Tetragonal SrCaRe2Bi4 from first principles

SrCaRe2Bi4 was built from SrCaMn2Bi4 (P4mm; itself made from CaMnBi2 by substitution) by replacing Mn by Re.

GPAW relaxed the cell in PBE, with GPAW's PBE PAW data sets, plane waves to 550 eV, Gaussian smearing of 0.1 eV. That geometry also served for rSCAN (VASP). A copy was also relaxed with the machine-learned potential SevenNet-0 and LDA (VASP).

Computing times, on virtual CPUs of a shared server
Method | k-points | One run
PBE (GPAW) | 8×8×3 | 1.8 min on 4 CPUs
LDA (VASP) | 8×8×3 | not given
rSCAN (VASP) | 8×8×3 | not given
SevenNet-0 | n/a | under 1 s on 1 CPU
One run is the wall time to compute the 8-atom cell from scratch, at fixed geometry with those k-points, plus any analysis of its bands, orbitals and charges, which differs between methods.

A machine-learned potential finds that this structure, once disturbed, distorts and gains at least 150 meV per atom. The density of states is a broadened average over interpolated bands, and can be 20% or more from the value at the Fermi level itself.

The crystal is tetragonal, P4mm (No. 99), with a = 4.437 Å, c = 11.042 Å. Its sites are Ca 1a (0, 0, 0.7522); Re 2c (0, 1/2, 0.9922); Sr 1b (1/2, 1/2, 0.2585); Bi 2c (0, 1/2, 0.5113), 1a (0, 0, 0.1463), 1b (1/2, 1/2, 0.8361).

At 0 K, SevenNet-0 finds it unstable, with imaginary vibration at the zone centre (down to 70i cm⁻¹). In PBE it is unstable against its elements.

Formation energy (eV/atom): PBE gives 0.099, SevenNet-0 gives 0.030, LDA gives 0.038
Volume per atom (Å³): PBE gives 27.17, SevenNet-0 gives 27.29, LDA gives 25.24
Density of states at E_F (states/eV per atom): PBE gives 0.75, rSCAN gives 0.67, LDA gives 0.71

It has no band gap in PBE, and the states at the Fermi level are mainly Re d.